Relaxed structures: SrZnO2

Films of SrZnO2 with (010) faces were cut to different thicknesses. Each has the bulk's composition, and bare surfaces. The in-plane lattice was held at the bulk's, and all atoms relaxed.

SrZnO2 (Pnma), relaxed in HSE06:
{"group": "Pnma", "cell": {"a": 5.848, "b": 3.334, "c": 11.33}, "sites": [["O", "4c", 0.0529, 0.25, 0.2592], ["O", "4c", 0.2368, 0.75, 0.0409], ["Sr", "4c", 0.1867, 0.25, 0.8684], ["Zn", "4c", 0.2034, 0.75, 0.6308]]}

SrZnO2 (Pnma), relaxed in r2SCAN+D4:
{"group": "Pnma", "cell": {"a": 5.797, "b": 3.328, "c": 11.297}, "sites": [["O", "4c", 0.0509, 0.25, 0.2581], ["O", "4c", 0.2392, 0.75, 0.0409], ["Sr", "4c", 0.1908, 0.25, 0.8687], ["Zn", "4c", 0.2041, 0.75, 0.6306]]}

The (010) surface of SrZnO2 (Pnma), 5.0 Å film, relaxed in HSE06:
24
Lattice="11.3308 0 0 0 5.848 0 0 0 16.3173" pbc="T T F"
O 0.849 1.197 6.463
Sr 4.12 1.933 6.505
O 4.817 4.121 6.463
Sr 1.545 4.857 6.505
O 8.699 2.576 6.66
O 8.297 5.5 6.66
Zn 7.438 1.247 6.764
Zn 9.559 4.171 6.764
O 3.083 0.382 8.159
Sr 10.13 1.146 8.159
O 6.051 1.56 8.159
Zn 1.539 1.705 8.159
O 2.583 3.306 8.159
Sr 6.866 4.069 8.159
O 10.945 4.484 8.159
Zn 4.127 4.629 8.159
Zn 7.438 1.247 9.554
Zn 9.559 4.171 9.554
O 8.699 2.576 9.657
O 8.297 5.5 9.657
Sr 4.12 1.933 9.812
Sr 1.545 4.857 9.812
O 0.849 1.197 9.854
O 4.817 4.121 9.854

The (010) surface of SrZnO2 (Pnma), 5.0 Å film, relaxed in PBEsol:
24
Lattice="11.2526 0 0 0 5.7935 0 0 0 16.3173" pbc="T T F"
O 0.859 1.201 6.452
Sr 4.081 1.894 6.501
O 4.767 4.097 6.452
Sr 1.546 4.791 6.501
O 8.676 2.538 6.651
O 8.202 5.435 6.651
Zn 7.378 1.25 6.791
Zn 9.501 4.147 6.791
O 3.057 0.369 8.159
Sr 10.075 1.144 8.159
O 5.984 1.574 8.159
Zn 1.52 1.675 8.159
O 2.569 3.266 8.159
Sr 6.804 4.041 8.159
O 10.895 4.47 8.159
Zn 4.106 4.571 8.159
Zn 7.378 1.25 9.527
Zn 9.501 4.147 9.527
O 8.676 2.538 9.666
O 8.202 5.435 9.666
Sr 4.081 1.894 9.816
Sr 1.546 4.791 9.816
O 0.859 1.201 9.866
O 4.767 4.097 9.866

The (010) surface of SrZnO2 (Pnma), 5.0 Å film, relaxed in r2SCAN:
24
Lattice="11.3304 0 0 0 5.8184 0 0 0 16.3173" pbc="T T F"
O 0.871 1.203 6.448
O 4.794 4.112 6.448
Sr 4.117 1.882 6.491
Sr 1.549 4.791 6.491
O 8.687 2.589 6.662
O 8.308 5.498 6.662
Zn 7.428 1.261 6.776
Zn 9.568 4.17 6.776
O 3.071 0.35 8.159
Sr 10.139 1.167 8.159
O 6.041 1.554 8.159
Zn 1.541 1.666 8.159
O 2.594 3.259 8.159
Sr 6.857 4.076 8.159
O 10.955 4.464 8.159
Zn 4.124 4.575 8.159
Zn 7.428 1.261 9.541
Zn 9.568 4.17 9.541
O 8.687 2.589 9.655
O 8.308 5.498 9.655
Sr 4.117 1.882 9.826
Sr 1.549 4.791 9.826
O 0.871 1.203 9.87
O 4.794 4.112 9.87

The (010) surface of SrZnO2 (Pnma), 5.0 Å film, relaxed in r2SCAN+D4:
24
Lattice="11.2968 0 0 0 5.7977 0 0 0 16.3173" pbc="T T F"
O 0.863 1.211 6.445
O 4.785 4.11 6.445
Sr 4.097 1.879 6.491
Sr 1.551 4.778 6.491
O 8.636 2.583 6.669
O 8.309 5.482 6.669
Zn 7.39 1.242 6.773
Zn 9.555 4.141 6.773
O 3.05 0.349 8.159
Sr 10.093 1.154 8.159
O 6.011 1.536 8.159
Zn 1.524 1.671 8.159
O 2.599 3.248 8.159
Sr 6.853 4.052 8.159
O 10.934 4.435 8.159
Zn 4.125 4.57 8.159
Zn 7.39 1.242 9.544
Zn 9.555 4.141 9.544
O 8.636 2.583 9.648
O 8.309 5.482 9.648
Sr 4.097 1.879 9.826
Sr 1.551 4.778 9.826
O 0.863 1.211 9.872
O 4.785 4.11 9.872

The (010) surface of SrZnO2 (Pnma), 6.6 Å film, relaxed in HSE06:
32
Lattice="11.3308 0 0 0 5.848 0 0 0 17.976" pbc="T T F"
O 9.189 2.405 5.148
O 7.807 5.329 5.148
Zn 7.731 1.301 5.53
Zn 9.265 4.225 5.53
Sr 10.639 1.367 6.72
Sr 6.357 4.291 6.72
O 6.422 1.769 6.919
O 10.574 4.693 6.919
Sr 4.022 1.675 7.399
Sr 1.644 4.599 7.399
O 1.584 1.264 7.48
O 4.081 4.188 7.48
Zn 7.505 1.243 8.526
O 9.307 2.172 8.465
Zn 9.491 4.167 8.526
O 7.69 5.096 8.465
Zn 1.84 1.681 9.45
Zn 3.826 4.605 9.45
O 3.641 0.752 9.511
O 2.024 3.676 9.511
O 7.25 1.66 10.496
O 9.746 4.584 10.496
Sr 9.687 1.249 10.577
Sr 7.309 4.173 10.577
O 0.757 1.155 11.057
O 4.909 4.079 11.057
Sr 4.974 1.557 11.256
Sr 0.691 4.481 11.256
Zn 2.066 1.623 12.446
Zn 3.6 4.547 12.446
O 3.524 0.519 12.828
O 2.141 3.443 12.828

The (010) surface of SrZnO2 (Pnma), 6.6 Å film, relaxed in PBEsol:
32
Lattice="11.2526 0 0 0 5.7935 0 0 0 17.976" pbc="T T F"
O 9.131 2.411 5.124
O 7.748 5.307 5.124
Zn 7.686 1.32 5.551
Zn 9.193 4.217 5.551
Sr 10.573 1.37 6.692
Sr 6.305 4.267 6.692
O 6.352 1.766 6.91
O 10.526 4.663 6.91
O 1.568 1.269 7.516
Sr 3.993 1.67 7.46
O 4.058 4.166 7.516
Sr 1.633 4.566 7.46
O 9.233 2.16 8.42
O 7.646 5.057 8.42
Zn 7.434 1.244 8.497
Zn 9.445 4.141 8.497
Zn 1.808 1.653 9.479
Zn 3.818 4.549 9.479
O 3.607 0.736 9.556
O 2.02 3.633 9.556
Sr 9.619 1.227 10.516
O 7.194 1.627 10.46
Sr 7.26 4.124 10.516
O 9.685 4.524 10.46
O 0.726 1.13 11.066
O 4.9 4.027 11.066
Sr 4.947 1.526 11.284
Sr 0.679 4.423 11.284
Zn 2.06 1.576 12.425
Zn 3.566 4.473 12.425
O 3.504 0.486 12.852
O 2.122 3.383 12.852

The (010) surface of SrZnO2 (Pnma), 6.6 Å film, relaxed in r2SCAN:
32
Lattice="11.3304 0 0 0 5.8184 0 0 0 17.976" pbc="T T F"
O 9.171 2.434 5.122
O 7.825 5.344 5.122
Zn 7.732 1.333 5.539
Zn 9.263 4.242 5.539
Sr 10.64 1.379 6.679
Sr 6.355 4.288 6.679
O 6.404 1.76 6.908
O 10.591 4.669 6.908
Sr 4.024 1.666 7.443
Sr 1.641 4.575 7.443
O 1.574 1.293 7.509
O 4.091 4.202 7.509
O 9.282 2.169 8.418
O 7.713 5.078 8.418
Zn 7.492 1.24 8.5
Zn 9.504 4.149 8.5
Zn 1.826 1.669 9.475
Zn 3.839 4.579 9.475
O 3.617 0.74 9.558
O 2.048 3.65 9.558
Sr 9.69 1.244 10.533
O 7.24 1.616 10.467
Sr 7.306 4.153 10.533
O 9.756 4.526 10.467
O 0.739 1.149 11.068
O 4.926 4.059 11.068
Sr 4.975 1.531 11.297
Sr 0.69 4.44 11.297
Zn 2.067 1.577 12.437
Zn 3.598 4.486 12.437
O 3.506 0.475 12.854
O 2.16 3.384 12.854

The (010) surface of SrZnO2 (Pnma), 6.6 Å film, relaxed in r2SCAN+D4:
32
Lattice="11.2968 0 0 0 5.7977 0 0 0 17.976" pbc="T T F"
O 9.149 2.424 5.109
O 7.796 5.322 5.109
Zn 7.709 1.33 5.531
Zn 9.237 4.229 5.531
Sr 10.616 1.374 6.667
Sr 6.33 4.273 6.667
O 6.383 1.752 6.9
O 10.562 4.651 6.9
O 1.57 1.293 7.519
Sr 4.015 1.653 7.454
O 4.079 4.192 7.519
Sr 1.634 4.552 7.454
O 9.258 2.156 8.405
O 7.687 5.055 8.405
Zn 7.468 1.234 8.491
Zn 9.477 4.133 8.491
Zn 1.82 1.665 9.485
Zn 3.829 4.563 9.485
O 3.609 0.743 9.571
O 2.039 3.642 9.571
Sr 9.663 1.246 10.522
O 7.218 1.605 10.456
Sr 7.282 4.145 10.522
O 9.727 4.504 10.456
O 0.735 1.146 11.076
O 4.914 4.045 11.076
Sr 4.967 1.525 11.309
Sr 0.681 4.424 11.309
Zn 2.06 1.569 12.445
Zn 3.588 4.468 12.445
O 3.501 0.475 12.867
O 2.148 3.374 12.867

The (010) surface of SrZnO2 (Pnma), 8.3 Å film, relaxed in HSE06:
40
Lattice="11.3308 0 0 0 5.848 0 0 0 19.6346" pbc="T T F"
O 0.729 1.228 6.529
O 4.936 4.152 6.529
Sr 4.156 1.982 6.555
O 8.568 2.594 6.647
Sr 1.509 4.906 6.555
O 8.428 5.518 6.647
Zn 7.384 1.162 6.779
Zn 9.612 4.086 6.779
Sr 10.018 1.111 8.008
Sr 6.978 4.035 8.008
O 2.992 0.356 8.142
O 6.053 1.505 8.118
O 2.673 3.28 8.142
O 10.943 4.429 8.118
Zn 1.5 1.76 8.182
Zn 4.166 4.684 8.182
Zn 7.242 1.219 9.817
O 0.502 1.345 9.817
Sr 4.183 1.844 9.817
O 8.631 2.592 9.817
Zn 9.754 4.143 9.817
O 5.164 4.269 9.817
Sr 1.482 4.768 9.817
O 8.366 5.516 9.817
O 2.992 0.356 11.492
O 6.053 1.505 11.517
Zn 1.5 1.76 11.453
O 2.673 3.28 11.492
O 10.943 4.429 11.517
Zn 4.166 4.684 11.453
Sr 10.018 1.111 11.627
Sr 6.978 4.035 11.627
Zn 7.384 1.162 12.855
Zn 9.612 4.086 12.855
O 8.568 2.594 12.988
O 8.428 5.518 12.988
O 0.729 1.228 13.105
Sr 4.156 1.982 13.08
O 4.936 4.152 13.105
Sr 1.509 4.906 13.08

The (010) surface of SrZnO2 (Pnma), 8.3 Å film, relaxed in PBEsol:
40
Lattice="11.2526 0 0 0 5.7935 0 0 0 19.6346" pbc="T T F"
O 0.717 1.241 6.534
O 4.91 4.138 6.534
Sr 4.125 1.964 6.559
Sr 1.502 4.861 6.559
O 8.499 2.544 6.66
O 8.38 5.441 6.66
Zn 7.312 1.113 6.82
Zn 9.567 4.01 6.82
Sr 9.944 1.085 8.023
Sr 6.935 3.982 8.023
O 2.96 0.367 8.148
O 5.987 1.499 8.137
O 2.666 3.263 8.148
O 10.891 4.396 8.137
Zn 1.467 1.771 8.187
Zn 4.159 4.668 8.187
Zn 7.172 1.194 9.817
O 0.479 1.352 9.817
Sr 4.131 1.846 9.817
O 8.577 2.551 9.817
Zn 9.707 4.091 9.817
O 5.148 4.248 9.817
Sr 1.495 4.743 9.817
O 8.302 5.448 9.817
Zn 1.467 1.771 11.448
Zn 4.159 4.668 11.448
O 2.96 0.367 11.486
O 5.987 1.499 11.498
O 2.666 3.263 11.486
O 10.891 4.396 11.498
Sr 9.944 1.085 11.612
Sr 6.935 3.982 11.612
Zn 7.312 1.113 12.815
Zn 9.567 4.01 12.815
O 8.499 2.544 12.975
O 8.38 5.441 12.975
O 0.717 1.241 13.101
Sr 4.125 1.964 13.076
O 4.91 4.138 13.101
Sr 1.502 4.861 13.076

The (010) surface of SrZnO2 (Pnma), 8.3 Å film, relaxed in r2SCAN:
40
Lattice="11.3304 0 0 0 5.8184 0 0 0 19.6346" pbc="T T F"
O 0.752 1.237 6.517
Sr 4.159 1.935 6.537
O 4.914 4.146 6.517
Sr 1.507 4.844 6.537
O 8.555 2.595 6.643
O 8.441 5.504 6.643
Zn 7.38 1.16 6.794
Zn 9.616 4.069 6.794
Sr 10.026 1.128 8.008
Sr 6.97 4.037 8.008
O 2.981 0.338 8.147
O 6.054 1.498 8.126
O 2.684 3.247 8.147
O 10.941 4.407 8.126
Zn 1.504 1.737 8.183
Zn 4.161 4.647 8.183
Zn 7.239 1.226 9.817
O 0.501 1.35 9.817
Sr 4.18 1.816 9.817
O 8.623 2.596 9.817
Zn 9.756 4.135 9.817
O 5.164 4.259 9.817
Sr 1.485 4.725 9.817
O 8.372 5.505 9.817
O 2.981 0.338 11.488
O 6.054 1.498 11.508
Zn 1.504 1.737 11.451
O 2.684 3.247 11.488
O 10.941 4.407 11.508
Zn 4.161 4.647 11.451
Sr 10.026 1.128 11.626
Sr 6.97 4.037 11.626
Zn 7.38 1.16 12.84
Zn 9.616 4.069 12.84
O 8.555 2.595 12.992
O 8.441 5.504 12.992
O 0.752 1.237 13.118
Sr 4.159 1.935 13.097
O 4.914 4.146 13.118
Sr 1.507 4.844 13.097

The (010) surface of SrZnO2 (Pnma), 8.3 Å film, relaxed in r2SCAN+D4:
40
Lattice="11.2968 0 0 0 5.7977 0 0 0 19.6346" pbc="T T F"
O 0.752 1.244 6.516
Sr 4.14 1.929 6.538
O 4.897 4.143 6.516
Sr 1.509 4.828 6.538
O 8.526 2.577 6.645
O 8.419 5.476 6.645
Zn 7.349 1.145 6.794
Zn 9.596 4.044 6.794
Sr 9.991 1.118 8.014
Sr 6.954 4.017 8.014
O 6.03 1.487 8.128
O 10.915 4.386 8.128
O 2.968 0.343 8.153
Zn 1.492 1.742 8.188
O 2.681 3.242 8.153
Zn 4.156 4.641 8.188
Zn 7.209 1.211 9.817
O 0.489 1.354 9.817
Sr 4.164 1.817 9.817
O 8.592 2.582 9.817
Zn 9.736 4.11 9.817
O 5.16 4.253 9.817
Sr 1.484 4.716 9.817
O 8.354 5.481 9.817
Zn 1.492 1.742 11.447
Zn 4.156 4.641 11.447
O 2.968 0.343 11.481
O 6.03 1.487 11.506
O 2.681 3.242 11.481
O 10.915 4.386 11.506
Sr 9.991 1.118 11.621
Sr 6.954 4.017 11.621
Zn 7.349 1.145 12.841
Zn 9.596 4.044 12.841
O 8.526 2.577 12.99
O 8.419 5.476 12.99
O 0.752 1.244 13.118
Sr 4.14 1.929 13.096
O 4.897 4.143 13.118
Sr 1.509 4.828 13.096
